Relaxed structures from a DFT study of interstitial Ta in GaP (F-43m)

They can include metastable forms and reference structures, such as a clean host or a free molecule. Learned potentials proposed many of the starting structures, and made any amorphous part.

A periodic cell (Ga27P27Ta, net moment 1 μB), relaxed in DD-RSH-CAM:
55
Lattice="-8.178 0 8.178 0 8.178 8.178 -8.178 8.178 0" pbc="T T T"
Ga -2.741 5.446 2.717
Ga -8.165 10.895 2.741
P -6.814 6.791 4.048
P -4.099 4.074 4.081
P -9.555 9.534 4.074
Ga -2.733 2.716 5.447
Ga -5.461 5.446 5.441
Ga -8.207 8.127 5.383
Ga -10.824 5.558 5.519
Ga -8.171 13.608 5.473
Ga -5.65 10.793 5.625
P -6.809 4.05 6.792
P -4.066 6.788 6.796
P -12.287 9.535 6.801
P -9.543 12.246 6.815
P -9.498 6.816 6.863
P -6.901 9.385 6.884
Ga -2.761 10.902 8.144
Ga -5.495 13.609 8.149
Ga -8.186 5.358 8.172
Ga -10.98 8.129 8.152
Ga -5.397 8.129 8.189
Ga -13.619 10.897 8.193
Ga -8.19 10.887 8.172
Ga -10.881 13.609 8.188
P -9.566 4.05 9.549
P -12.313 6.791 9.544
P -6.876 6.82 9.482
P -9.48 9.387 9.461
P -15 9.545 9.536
P -4.087 9.535 9.54
P -12.219 12.24 9.533
P -6.833 12.25 9.524
P -9.54 15.003 9.523
Ga -10.732 10.8 10.715
Ga -5.55 5.549 10.815
Ga -13.627 8.216 10.914
Ga -5.466 10.894 10.891
Ga -8.205 13.611 10.865
Ga -10.905 16.34 10.892
Ga -8.171 8.129 10.96
P -9.551 12.241 12.195
P -9.563 6.787 12.29
P -6.818 9.534 12.269
P -12.281 9.63 12.261
P -15.002 12.237 12.317
Ta -12.278 12.281 12.259
P -12.28 15.031 12.256
Ga -10.931 8.214 13.602
Ga -5.468 8.161 13.628
Ga -8.21 10.9 13.597
P -9.56 9.551 14.975
P -12.345 12.237 14.975
P -15.014 15.003 14.994
Ga -8.192 8.196 16.344

A periodic cell (Ga27P27Ta, charge +3, net moment 2 μB), relaxed in DD-RSH-CAM:
55
Lattice="-8.178 0 8.178 0 8.178 8.178 -8.178 8.178 0" pbc="T T T"
Ga -0.083 0.139 0.082
Ga -2.675 2.696 0.063
Ga -5.515 5.486 0.188
Ga -2.647 0.139 2.652
Ga -0.06 2.699 2.665
Ga -8.168 5.461 2.737
Ga -5.464 8.151 2.745
Ga -5.448 2.732 2.76
Ga -2.748 5.441 2.751
P -4.099 4.092 4.101
P -6.81 6.799 4.097
P -9.516 9.566 4.136
Ga -2.756 2.734 5.449
Ga -10.72 5.477 5.401
Ga -8.161 8.152 5.445
Ga -5.455 0.121 5.457
Ga -8.153 2.734 5.461
Ga -5.454 5.448 5.456
Ga -0.188 5.478 5.512
Ga -2.743 8.151 5.465
Ga -5.457 10.704 5.451
P -6.809 4.089 6.81
P -9.523 6.832 6.839
P -4.094 6.8 6.813
P -12.247 9.533 6.836
P -6.839 9.5 6.846
P -9.577 12.223 6.852
Ga -5.459 2.732 8.15
Ga -8.159 5.441 8.158
Ga -2.738 5.46 8.173
Ga -5.442 8.148 8.166
Ga -10.901 8.172 8.186
Ga -8.184 10.886 8.187
P -9.544 4.134 9.541
P -6.841 6.83 9.526
P -9.542 9.531 9.541
P -4.133 9.561 9.523
P -12.237 12.22 9.512
P -9.542 14.983 9.545
P -12.246 6.83 9.565
P -14.951 9.562 9.566
P -6.845 12.223 9.577
Ga -5.391 5.484 10.72
Ga -8.186 8.176 10.9
Ga -10.898 10.885 10.901
P -9.56 6.832 12.247
P -12.242 9.501 12.244
P -9.508 12.224 12.237
P -12.185 14.991 12.192
P -6.837 9.534 12.252
P -14.984 12.236 12.282
Ta -13.631 13.643 13.633
P -9.568 9.565 14.954
P -12.278 12.24 14.98
P -15.076 14.993 15.076

A periodic cell (Ga27P27Ta, charge +3, net moment 2 μB), relaxed in HSE06:
55
Lattice="-8.178 0 8.178 0 8.178 8.178 -8.178 8.178 0" pbc="T T T"
Ga -0.085 0.135 0.083
Ga -2.676 2.695 0.062
Ga -5.514 5.487 0.183
Ga -2.644 0.134 2.649
Ga -5.449 2.735 2.747
Ga -0.058 2.699 2.666
Ga -2.748 5.437 2.749
Ga -8.173 5.462 2.735
Ga -5.465 8.156 2.744
P -4.096 4.081 4.102
P -6.814 6.802 4.096
P -9.516 9.564 4.124
Ga -10.726 5.479 5.4
Ga -8.164 8.159 5.443
Ga -5.455 0.115 5.456
Ga -8.162 2.734 5.46
Ga -2.744 2.733 5.452
Ga -5.453 5.448 5.454
Ga -0.183 5.482 5.511
Ga -2.744 8.156 5.469
Ga -5.455 10.702 5.451
P -6.807 4.083 6.81
P -9.519 6.828 6.835
P -4.093 6.799 6.818
P -12.256 9.539 6.831
P -6.84 9.504 6.844
P -9.568 12.232 6.851
Ga -5.459 2.733 8.163
Ga -8.161 5.436 8.161
Ga -2.732 5.461 8.176
Ga -10.904 8.172 8.18
Ga -5.44 8.158 8.166
Ga -8.188 10.885 8.189
P -9.546 4.123 9.542
P -6.834 6.829 9.52
P -9.542 9.521 9.545
P -4.123 9.56 9.526
P -12.237 12.232 9.516
P -9.541 14.986 9.545
P -12.249 6.83 9.566
P -14.961 9.559 9.566
P -6.848 12.232 9.571
Ga -5.392 5.487 10.726
Ga -8.18 8.171 10.906
Ga -10.898 10.887 10.899
P -12.241 9.502 12.244
P -9.514 12.232 12.238
P -12.184 14.989 12.19
P -9.566 6.83 12.251
P -6.83 9.541 12.256
P -14.983 12.23 12.287
Ta -13.631 13.64 13.634
P -9.567 9.564 14.964
P -12.279 12.235 14.978
P -15.077 14.989 15.079

A periodic cell (Ga27P27Ta, charge +4, atomic moments summing to 0.6 μB), relaxed in HSE06:
55
Lattice="-8.178 0 8.178 0 8.178 8.178 -8.178 8.178 0" pbc="T T T"
Ga -0.118 0.126 0.112
Ga -2.649 2.669 0.085
Ga -5.468 5.475 0.216
Ga -2.621 0.125 2.612
Ga -0.094 2.661 2.635
Ga -5.442 2.743 2.756
Ga -2.747 5.437 2.754
Ga -8.154 5.454 2.755
Ga -5.464 8.15 2.75
P -4.098 4.093 4.101
P -6.806 6.801 4.101
P -9.532 9.545 4.135
Ga -2.752 2.744 5.443
Ga -10.693 5.472 5.442
Ga -8.159 8.149 5.444
Ga -5.457 0.189 5.453
Ga -8.156 2.745 5.467
Ga -5.454 5.448 5.455
Ga -0.205 5.474 5.462
Ga -2.747 8.152 5.467
Ga -5.454 10.68 5.454
P -6.808 4.092 6.81
P -4.098 6.802 6.808
P -6.844 9.5 6.847
P -12.241 9.555 6.846
P -9.566 12.236 6.839
P -9.517 6.844 6.857
Ga -5.465 2.744 8.156
Ga -8.155 5.436 8.158
Ga -2.753 5.454 8.154
Ga -10.894 8.192 8.194
Ga -5.44 8.15 8.16
Ga -8.179 10.9 8.18
P -9.544 4.136 9.541
P -6.854 6.847 9.519
P -4.135 9.55 9.532
P -9.545 9.561 9.54
P -12.246 12.237 9.52
P -9.542 14.941 9.544
P -12.23 6.843 9.572
P -14.951 9.546 9.554
P -6.839 12.232 9.572
Ga -5.448 5.473 10.701
Ga -8.196 8.197 10.889
Ga -10.906 10.9 10.905
P -9.564 6.848 12.233
P -12.239 9.501 12.242
P -6.849 9.556 12.241
P -9.516 12.232 12.246
P -12.219 14.973 12.248
P -14.978 12.208 12.288
Ta -13.631 13.625 13.632
P -9.555 9.55 14.953
P -12.277 12.229 14.981
P -15.019 14.974 15.042

A periodic cell (Ga27P27Ta, charge +3), relaxed in HSE06:
55
Lattice="-8.178 0 8.178 0 8.178 8.178 -8.178 8.178 0" pbc="T T T"
Ga -0.103 0.137 0.09
Ga -2.677 2.711 0.068
Ga -5.491 5.483 0.194
Ga -2.646 0.133 2.629
Ga -0.076 2.701 2.657
Ga -8.165 5.457 2.739
Ga -5.466 8.154 2.737
Ga -5.445 2.738 2.757
Ga -2.746 5.44 2.755
P -4.101 4.094 4.106
P -6.814 6.805 4.093
P -9.53 9.556 4.126
Ga -2.75 2.739 5.446
Ga -10.711 5.469 5.423
Ga -8.168 8.154 5.444
Ga -5.449 10.677 5.449
Ga -5.464 0.128 5.454
Ga -8.158 2.738 5.466
Ga -5.457 5.457 5.454
Ga -0.17 5.485 5.481
Ga -2.739 8.157 5.467
P -6.806 4.092 6.808
P -9.522 6.832 6.847
P -4.093 6.803 6.812
P -12.255 9.547 6.833
P -6.842 9.497 6.844
P -9.566 12.239 6.836
Ga -5.464 2.739 8.159
Ga -8.155 5.441 8.162
Ga -2.741 5.459 8.165
Ga -10.903 8.183 8.182
Ga -5.44 8.154 8.167
Ga -8.182 10.897 8.178
P -9.545 4.139 9.542
P -6.841 6.837 9.528
P -9.543 9.544 9.535
P -4.131 9.563 9.526
P -12.246 12.238 9.519
P -9.544 14.973 9.543
P -12.237 6.832 9.564
P -14.963 9.56 9.56
P -6.839 12.23 9.571
Ga -5.433 5.474 10.734
Ga -8.189 8.189 10.897
Ga -10.901 10.894 10.898
P -9.557 6.839 12.245
P -12.237 9.494 12.237
P -9.511 12.23 12.241
P -12.186 14.959 12.231
P -6.838 9.546 12.253
P -14.952 12.19 12.308
Ta -13.623 13.619 13.641
P -9.568 9.569 14.963
P -12.292 12.215 14.952
P -15.043 14.966 15.084

A periodic cell (Ga27P27Ta, charge +2, atomic moments summing to 1.9 μB), relaxed in HSE06:
55
Lattice="-8.178 0 8.178 0 8.178 8.178 -8.178 8.178 0" pbc="T T T"
Ga -2.742 5.434 2.722
Ga -5.48 8.162 2.701
Ga -8.183 10.871 2.705
P -4.099 4.076 4.081
P -6.821 6.788 4.073
P -9.561 9.533 4.076
Ga -2.742 2.718 5.438
Ga -5.459 5.434 5.437
Ga -8.189 8.163 5.383
Ga -2.721 8.165 5.459
Ga -8.185 13.63 5.465
Ga -10.775 5.588 5.585
Ga -5.608 10.75 5.587
P -6.816 4.062 6.795
P -4.091 6.787 6.799
P -12.283 9.532 6.796
P -9.558 12.254 6.799
P -9.469 6.874 6.89
P -6.899 9.443 6.883
Ga -8.188 5.365 8.169
Ga -10.976 8.163 8.169
Ga -5.399 8.162 8.169
Ga -0.011 8.163 8.169
Ga -13.654 10.87 8.173
Ga -8.189 10.941 8.169
Ga -2.725 10.869 8.166
Ga -10.893 13.63 8.172
Ga -5.485 13.628 8.168
P -6.909 6.878 9.448
P -9.561 4.062 9.543
P -12.285 6.788 9.539
P -9.476 9.443 9.459
P -15.006 9.519 9.529
P -4.096 9.532 9.545
P -12.271 12.251 9.545
P -6.819 12.252 9.54
P -9.546 14.982 9.529
Ga -10.773 10.75 10.748
Ga -5.604 5.589 10.753
Ga -2.719 8.16 10.878
Ga -5.457 10.897 10.902
Ga -8.192 13.627 10.874
Ga -8.19 8.162 10.958
P -9.559 6.787 12.267
P -12.279 9.535 12.257
P -6.815 9.532 12.262
P -14.988 12.251 12.266
Ta -12.279 12.257 12.258
P -9.567 12.251 12.251
P -12.277 14.966 12.259
Ga -5.48 8.16 13.639
Ga -8.194 10.87 13.631
P -9.548 9.521 14.988
P -12.284 12.251 14.973
P -15.007 14.982 14.991

A periodic cell (Ga27P27Ta, charge +1, atomic moments summing to 1.2 μB), relaxed in HSE06:
55
Lattice="-8.178 0 8.178 0 8.178 8.178 -8.178 8.178 0" pbc="T T T"
Ga -2.741 5.436 2.716
Ga -5.464 8.183 2.719
Ga -8.18 10.873 2.718
P -4.099 4.076 4.081
P -6.822 6.789 4.068
P -9.554 9.535 4.081
Ga -2.738 2.719 5.444
Ga -5.464 5.436 5.441
Ga -8.193 8.153 5.395
Ga -10.818 5.629 5.533
Ga -8.184 13.624 5.463
Ga -5.641 10.765 5.572
P -6.818 4.051 6.793
P -4.084 6.787 6.797
P -12.281 9.535 6.804
P -9.552 12.253 6.807
P -9.475 6.843 6.883
P -6.887 9.424 6.888
Ga -2.742 10.88 8.144
Ga -5.472 13.615 8.146
Ga -8.18 5.358 8.179
Ga -5.401 8.141 8.185
Ga -10.966 8.153 8.164
Ga -0.01 8.165 8.171
Ga -13.641 10.876 8.182
Ga -8.186 10.922 8.17
Ga -10.895 13.621 8.178
P -9.565 4.051 9.541
P -12.292 6.79 9.536
P -6.871 6.829 9.485
P -9.467 9.422 9.466
P -15.005 9.523 9.532
P -4.094 9.54 9.536
P -12.235 12.225 9.522
P -6.824 12.261 9.534
P -9.547 14.985 9.532
Ga -10.777 10.758 10.722
Ga -5.544 5.582 10.828
Ga -2.713 8.181 10.879
Ga -5.462 10.9 10.895
Ga -8.211 13.614 10.889
Ga -8.172 8.14 10.954
P -9.596 12.231 12.241
Ta -12.288 12.277 12.249
P -9.562 6.788 12.271
P -6.823 9.54 12.262
P -12.274 9.574 12.258
P -15.026 12.227 12.297
P -12.261 15.052 12.272
Ga -10.914 8.182 13.619
Ga -5.481 8.18 13.641
Ga -8.214 10.88 13.614
P -12.295 12.233 14.941
P -9.551 9.521 14.984
P -15.007 14.986 14.987

A periodic cell (Ga27P27Ta, atomic moments summing to 0.6 μB), relaxed in HSE06:
55
Lattice="-8.178 0 8.178 0 8.178 8.178 -8.178 8.178 0" pbc="T T T"
Ga -2.74 5.445 2.717
Ga -8.169 10.894 2.739
P -4.099 4.073 4.081
P -6.816 6.793 4.053
P -9.554 9.532 4.076
Ga -2.733 2.715 5.447
Ga -5.461 5.446 5.441
Ga -8.207 8.129 5.388
Ga -10.832 5.551 5.51
Ga -8.174 13.61 5.476
Ga -5.647 10.801 5.62
P -6.811 4.052 6.794
P -4.07 6.79 6.797
P -12.285 9.533 6.803
P -9.542 12.244 6.816
P -9.508 6.807 6.852
P -6.894 9.395 6.877
Ga -2.76 10.9 8.148
Ga -8.187 5.365 8.171
Ga -10.973 8.13 8.153
Ga -5.403 8.13 8.188
Ga -13.621 10.895 8.19
Ga -8.189 10.886 8.173
Ga -10.879 13.611 8.184
Ga -5.496 13.611 8.154
P -9.564 4.053 9.546
P -12.309 6.793 9.543
P -6.866 6.81 9.493
P -9.487 9.398 9.469
P -15.002 9.545 9.535
P -4.09 9.531 9.538
P -12.215 12.237 9.52
P -6.833 12.248 9.524
P -9.539 15.002 9.524
Ga -10.737 10.809 10.719
Ga -5.541 5.542 10.825
Ga -13.63 8.214 10.91
Ga -2.724 8.166 10.89
Ga -5.466 10.893 10.891
Ga -8.201 13.613 10.863
Ga -8.171 8.131 10.954
P -9.538 12.237 12.191
P -9.561 6.789 12.286
P -6.82 9.531 12.266
P -12.282 9.62 12.261
P -15.015 12.234 12.321
Ta -12.277 12.284 12.259
P -12.279 15.046 12.256
Ga -10.929 8.211 13.604
Ga -5.47 8.166 13.631
Ga -8.207 10.897 13.598
P -9.559 9.55 14.976
P -12.351 12.233 14.988
P -15.014 15.001 14.994
Ga -8.192 8.194 16.343

A periodic cell (Ga27P27Ta, charge -1), relaxed in HSE06:
55
Lattice="-8.178 0 8.178 0 8.178 8.178 -8.178 8.178 0" pbc="T T T"
P -4.089 4.084 4.092
P -6.814 6.803 4.067
P -9.543 9.541 4.084
Ga -8.179 8.163 5.41
Ga -5.456 5.457 5.456
Ga -10.822 5.557 5.542
Ga -10.898 10.901 5.461
Ga -8.154 13.616 5.47
Ga -5.559 10.805 5.561
P -6.805 4.059 6.808
P -4.064 6.801 6.814
P -12.274 9.54 6.814
P -9.537 12.27 6.82
P -9.492 6.84 6.865
P -6.856 9.471 6.866
Ga -8.184 0.022 8.175
Ga -8.175 5.388 8.184
Ga -10.948 8.162 8.18
Ga -5.401 8.162 8.185
Ga -13.602 10.906 8.208
Ga -8.177 10.926 8.181
Ga -10.887 13.616 8.202
Ga -5.471 13.623 8.159
P -12.291 6.803 9.546
P -6.854 6.841 9.503
P -14.991 9.548 9.546
P -9.491 9.469 9.502
P -12.239 12.28 9.53
P -6.819 12.274 9.541
P -9.534 15.011 9.534
P -9.549 4.059 9.556
P -4.075 9.542 9.551
Ga -5.529 5.555 10.827
Ga -10.8 10.805 10.793
Ga -10.902 5.458 10.903
Ga -13.625 8.197 10.912
Ga -16.325 10.908 10.937
Ga -5.46 10.902 10.899
Ga -8.203 13.621 10.891
Ga -10.905 16.338 10.915
Ga -8.172 8.161 10.956
P -9.537 12.291 12.235
P -9.542 6.801 12.294
P -12.274 9.53 12.259
P -6.809 9.542 12.283
P -15 12.284 12.296
Ta -12.27 12.29 12.268
P -12.265 15.022 12.273
Ga -10.917 8.199 13.617
Ga -8.21 10.915 13.6
Ga -13.623 16.338 13.631
P -9.552 9.553 14.984
P -12.301 12.292 15.008
P -15.003 15.011 15.002
Ga -10.933 10.914 16.33

A periodic cell (Ga27P27Ta, charge +5), relaxed in HSE06:
55
Lattice="-8.178 0 8.178 0 8.178 8.178 -8.178 8.178 0" pbc="T T T"
Ga -0.122 0.119 0.125
Ga -2.613 2.61 0.117
Ga -5.447 5.465 0.244
Ga -2.602 0.121 2.606
Ga -0.117 2.607 2.612
Ga -5.439 2.752 2.755
Ga -2.756 5.432 2.757
Ga -8.147 5.456 2.763
Ga -5.464 8.143 2.764
P -4.098 4.091 4.103
P -6.803 6.795 4.108
P -9.535 9.533 4.151
Ga -2.753 2.751 5.444
Ga -0.242 5.467 5.445
Ga -8.147 8.143 5.446
Ga -5.455 0.247 5.451
Ga -8.154 2.752 5.468
Ga -5.452 5.442 5.456
Ga -10.668 5.464 5.462
Ga -2.76 8.145 5.466
Ga -5.455 10.668 5.454
P -6.807 4.092 6.809
P -4.102 6.797 6.806
P -9.569 12.237 6.844
P -9.509 6.853 6.865
P -6.848 9.508 6.851
P -12.231 9.57 6.857
Ga -2.759 5.456 8.149
Ga -5.44 8.146 8.148
Ga -5.467 2.752 8.155
Ga -8.152 5.431 8.153
Ga -10.889 8.2 8.197
Ga -8.182 10.907 8.183
P -9.543 4.135 9.545
P -6.864 6.858 9.507
P -4.143 9.534 9.539
P -9.545 9.569 9.54
P -12.245 12.237 9.517
P -9.54 14.924 9.545
P -12.222 6.855 9.578
P -14.936 9.532 9.551
P -6.842 12.236 9.573
Ga -5.465 5.467 10.666
Ga -8.201 8.204 10.883
Ga -10.904 10.907 10.903
P -9.576 6.858 12.221
P -12.236 9.509 12.237
P -6.858 9.571 12.227
P -9.515 12.235 12.244
P -14.995 12.246 12.271
P -12.262 14.982 12.268
Ta -13.631 13.62 13.635
P -9.547 9.534 14.94
P -12.264 12.246 14.998
P -14.998 14.984 15.002

A periodic cell (Ga27P27Ta, charge +4, atomic moments summing to 0.6 μB), relaxed in DD-RSH-CAM:
55
Lattice="-8.178 0 8.178 0 8.178 8.178 -8.178 8.178 0" pbc="T T T"
Ga -0.11 0.117 0.104
Ga -2.652 2.671 0.079
Ga -5.465 5.474 0.221
Ga -2.626 0.114 2.617
Ga -0.089 2.661 2.636
Ga -5.442 2.743 2.756
Ga -2.748 5.437 2.755
Ga -8.155 5.452 2.755
Ga -5.464 8.152 2.751
P -4.098 4.093 4.101
P -6.806 6.8 4.099
P -9.534 9.544 4.135
Ga -5.457 0.194 5.45
Ga -2.753 2.744 5.445
Ga -10.687 5.477 5.447
Ga -8.158 8.147 5.441
Ga -8.158 2.746 5.468
Ga -5.453 5.448 5.454
Ga -0.209 5.475 5.458
Ga -2.748 8.154 5.467
Ga -5.458 10.675 5.459
P -6.806 4.09 6.809
P -4.096 6.8 6.807
P -12.24 9.557 6.849
P -9.566 12.236 6.84
P -9.512 6.849 6.863
P -6.848 9.495 6.851
Ga -5.464 2.745 8.159
Ga -8.153 5.432 8.156
Ga -2.753 5.453 8.156
Ga -5.436 8.148 8.159
Ga -10.895 8.193 8.195
Ga -8.18 10.9 8.181
P -9.544 4.135 9.541
P -6.86 6.854 9.514
P -4.133 9.549 9.533
P -9.545 9.562 9.54
P -12.247 12.238 9.523
P -9.541 14.938 9.543
P -12.228 6.847 9.575
P -14.949 9.543 9.551
P -6.84 12.231 9.573
Ga -5.453 5.48 10.694
Ga -8.198 8.198 10.89
Ga -10.906 10.899 10.905
P -9.568 6.853 12.231
P -12.239 9.504 12.243
P -6.852 9.559 12.239
P -9.518 12.233 12.246
P -14.975 12.213 12.289
P -12.224 14.968 12.253
Ta -13.631 13.625 13.63
P -9.553 9.549 14.953
P -12.279 12.236 14.978
P -15.012 14.968 15.036

A periodic cell (Ga27P27Ta, charge +3), relaxed in DD-RSH-CAM:
55
Lattice="-8.178 0 8.178 0 8.178 8.178 -8.178 8.178 0" pbc="T T T"
Ga -0.098 0.132 0.082
Ga -2.683 2.717 0.063
Ga -5.488 5.483 0.201
Ga -2.649 0.125 2.631
Ga -0.071 2.704 2.661
Ga -8.166 5.456 2.739
Ga -5.465 8.155 2.738
Ga -5.446 2.737 2.758
Ga -2.747 5.44 2.755
P -4.101 4.094 4.106
P -6.813 6.804 4.092
P -9.531 9.556 4.125
Ga -2.752 2.737 5.448
Ga -10.703 5.472 5.427
Ga -8.167 8.152 5.441
Ga -5.47 0.123 5.455
Ga -8.159 2.737 5.466
Ga -5.457 5.456 5.454
Ga -0.171 5.489 5.478
Ga -2.739 8.158 5.467
Ga -5.452 10.673 5.454
P -6.804 4.09 6.808
P -4.092 6.801 6.811
P -12.258 9.544 6.831
P -6.846 9.493 6.848
P -9.565 12.24 6.835
P -9.517 6.837 6.852
Ga -5.463 2.738 8.16
Ga -8.154 5.437 8.161
Ga -2.741 5.457 8.165
Ga -10.903 8.184 8.181
Ga -5.438 8.152 8.165
Ga -8.183 10.898 8.178
P -9.545 4.138 9.543
P -6.846 6.842 9.524
P -9.543 9.544 9.535
P -4.132 9.564 9.526
P -12.246 12.239 9.521
P -9.542 14.97 9.541
P -12.234 6.837 9.567
P -14.963 9.559 9.559
P -6.841 12.227 9.572
Ga -5.434 5.482 10.73
Ga -8.189 8.19 10.896
Ga -10.901 10.893 10.898
P -9.56 6.843 12.242
P -12.237 9.496 12.236
P -9.512 12.229 12.24
P -12.189 14.956 12.238
P -6.84 9.546 12.253
P -14.946 12.198 12.31
Ta -13.622 13.619 13.642
P -12.295 12.223 14.948
P -9.57 9.571 14.963
P -15.038 14.958 15.083

A periodic cell (Ga27P27Ta, charge +2, atomic moments summing to 1.9 μB), relaxed in DD-RSH-CAM:
55
Lattice="-8.178 0 8.178 0 8.178 8.178 -8.178 8.178 0" pbc="T T T"
Ga -2.739 5.433 2.722
Ga -5.475 8.165 2.705
Ga -8.178 10.872 2.706
P -4.097 4.075 4.081
P -6.818 6.786 4.072
P -9.559 9.532 4.074
Ga -2.739 2.718 5.437
Ga -5.455 5.433 5.437
Ga -8.187 8.158 5.382
Ga -2.723 8.169 5.456
Ga -8.183 13.629 5.465
Ga -10.777 5.59 5.588
Ga -5.62 10.744 5.59
P -6.814 4.061 6.794
P -4.087 6.786 6.797
P -12.282 9.535 6.796
P -9.559 12.256 6.799
P -9.466 6.879 6.895
P -6.908 9.435 6.891
Ga -8.187 5.365 8.165
Ga -10.977 8.163 8.171
Ga -5.396 8.159 8.167
Ga -0.009 8.164 8.17
Ga -13.649 10.874 8.175
Ga -8.19 10.944 8.172
Ga -2.726 10.872 8.161
Ga -10.895 13.626 8.176
Ga -5.481 13.627 8.168
P -6.919 6.887 9.441
P -9.559 4.062 9.542
P -12.284 6.788 9.541
P -9.47 9.438 9.453
P -15.002 9.521 9.53
P -4.093 9.532 9.544
P -6.817 12.254 9.542
P -9.544 14.98 9.53
P -12.273 12.253 9.556
Ga -5.614 5.593 10.748
Ga -10.775 10.742 10.741
Ga -5.455 10.896 10.901
Ga -8.194 13.623 10.88
Ga -10.897 16.333 10.881
Ga -8.191 8.165 10.962
P -9.583 12.249 12.25
P -9.56 6.788 12.269
P -12.281 9.547 12.259
P -6.814 9.535 12.264
P -14.981 12.253 12.267
Ta -12.283 12.257 12.257
P -12.28 14.956 12.258
Ga -5.478 8.16 13.638
Ga -8.197 10.875 13.628
P -9.547 9.522 14.986
P -12.289 12.248 14.962
P -15.005 14.983 14.991

A periodic cell (Ga27P27Ta, charge +1, atomic moments summing to 1.2 μB), relaxed in DD-RSH-CAM:
55
Lattice="-8.178 0 8.178 0 8.178 8.178 -8.178 8.178 0" pbc="T T T"
Ga -2.738 5.436 2.716
Ga -8.176 10.876 2.718
P -4.098 4.075 4.081
P -6.819 6.787 4.066
P -9.554 9.534 4.078
Ga -2.736 2.717 5.444
Ga -5.461 5.435 5.441
Ga -8.191 8.15 5.392
Ga -10.81 5.629 5.54
Ga -8.183 13.624 5.462
Ga -5.653 10.761 5.57
P -6.816 4.05 6.792
P -4.08 6.785 6.795
P -12.283 9.537 6.804
P -9.553 12.254 6.807
P -9.469 6.851 6.89
P -6.894 9.419 6.895
Ga -2.741 10.882 8.141
Ga -5.465 13.611 8.144
Ga -8.177 5.358 8.177
Ga -5.396 8.14 8.182
Ga -10.969 8.153 8.165
Ga -0.009 8.164 8.173
Ga -13.638 10.88 8.185
Ga -8.186 10.925 8.172
Ga -10.897 13.618 8.181
P -9.564 4.051 9.54
P -12.293 6.789 9.539
P -6.879 6.838 9.477
P -9.462 9.417 9.46
P -15.003 9.524 9.533
P -4.09 9.539 9.536
P -12.242 12.232 9.531
P -6.822 12.263 9.536
P -9.547 14.983 9.533
Ga -10.782 10.753 10.712
Ga -5.554 5.586 10.822
Ga -13.638 8.186 10.901
Ga -2.717 8.173 10.883
Ga -5.46 10.899 10.896
Ga -8.213 13.61 10.895
Ga -8.173 8.142 10.957
P -9.61 12.229 12.239
Ta -12.292 12.276 12.248
P -9.564 6.79 12.274
P -6.822 9.541 12.264
P -12.275 9.585 12.26
P -15.02 12.234 12.293
P -12.264 15.036 12.275
Ga -10.916 8.186 13.619
Ga -5.48 8.177 13.641
Ga -8.215 10.885 13.612
P -12.294 12.229 14.927
P -9.549 9.522 14.984
P -15.005 14.985 14.99

A periodic cell (Ga27P27Ta, atomic moments summing to 0.6 μB), relaxed in DD-RSH-CAM:
55
Lattice="-8.178 0 8.178 0 8.178 8.178 -8.178 8.178 0" pbc="T T T"
Ga -2.739 5.446 2.718
Ga -8.168 10.895 2.738
P -6.813 6.789 4.05
P -4.098 4.073 4.081
P -9.554 9.532 4.073
Ga -2.732 2.714 5.447
Ga -5.459 5.443 5.441
Ga -8.204 8.125 5.382
Ga -10.831 5.555 5.521
Ga -8.172 13.61 5.471
Ga -5.652 10.797 5.621
P -6.809 4.049 6.793
P -4.066 6.787 6.795
P -12.286 9.534 6.802
P -9.541 12.246 6.814
P -9.502 6.815 6.858
P -6.9 9.388 6.88
Ga -2.759 10.901 8.148
Ga -8.184 5.364 8.167
Ga -10.976 8.13 8.153
Ga -5.399 8.129 8.184
Ga -13.62 10.896 8.192
Ga -8.187 10.888 8.172
Ga -10.882 13.606 8.186
Ga -5.49 13.61 8.152
P -9.563 4.054 9.546
P -12.311 6.794 9.546
P -6.873 6.819 9.485
P -9.483 9.394 9.463
P -15.002 9.544 9.535
P -4.087 9.53 9.538
P -12.224 12.243 9.533
P -6.83 12.249 9.525
P -9.54 14.997 9.525
Ga -10.733 10.811 10.713
Ga -5.551 5.549 10.822
Ga -13.628 8.217 10.915
Ga -5.464 10.892 10.891
Ga -8.203 13.607 10.868
Ga -10.904 16.337 10.892
Ga -8.173 8.132 10.955
P -9.552 12.241 12.2
P -9.564 6.792 12.289
P -6.819 9.532 12.268
P -12.28 9.633 12.258
P -15.007 12.237 12.316
Ta -12.28 12.283 12.26
P -12.28 15.033 12.258
Ga -10.934 8.216 13.603
Ga -5.468 8.162 13.63
Ga -8.208 10.898 13.598
P -9.559 9.549 14.977
P -12.347 12.233 14.978
P -15.014 15 14.995
Ga -8.193 8.192 16.346

A periodic cell (Ga27P27Ta, charge -1), relaxed in DD-RSH-CAM:
55
Lattice="-8.178 0 8.178 0 8.178 8.178 -8.178 8.178 0" pbc="T T T"
P -4.087 4.083 4.089
P -6.812 6.801 4.066
P -9.542 9.539 4.083
Ga -8.175 8.161 5.409
Ga -5.454 5.455 5.454
Ga -10.822 5.563 5.547
Ga -10.897 10.899 5.459
Ga -8.152 13.614 5.465
Ga -5.562 10.807 5.564
P -6.803 4.058 6.806
P -4.062 6.799 6.812
P -12.275 9.541 6.814
P -9.537 12.27 6.819
P -9.489 6.846 6.869
P -6.857 9.469 6.868
Ga -8.183 0.018 8.177
Ga -8.172 5.388 8.18
Ga -10.948 8.165 8.182
Ga -5.399 8.16 8.181
Ga -13.602 10.906 8.21
Ga -8.178 10.926 8.182
Ga -10.889 13.613 8.203
Ga -5.467 13.621 8.158
P -12.292 6.804 9.547
P -6.859 6.848 9.498
P -14.991 9.546 9.546
P -9.49 9.47 9.501
P -12.244 12.283 9.54
P -6.819 12.274 9.541
P -9.534 15.008 9.534
P -9.547 4.06 9.555
P -4.075 9.54 9.55
Ga -5.536 5.56 10.825
Ga -10.8 10.805 10.793
Ga -10.901 5.458 10.902
Ga -13.624 8.2 10.915
Ga -16.324 10.908 10.936
Ga -5.459 10.9 10.899
Ga -8.204 13.618 10.894
Ga -10.904 16.334 10.914
Ga -8.175 8.164 10.957
P -9.549 12.293 12.24
P -9.543 6.802 12.295
P -12.275 9.542 12.261
P -6.809 9.543 12.284
P -14.991 12.284 12.292
Ta -12.271 12.291 12.268
P -12.265 15.012 12.271
Ga -10.919 8.202 13.617
Ga -8.213 10.916 13.601
Ga -13.622 16.334 13.629
P -9.551 9.551 14.986
P -12.297 12.292 14.999
P -15.003 15.009 15.002
Ga -10.933 10.914 16.33
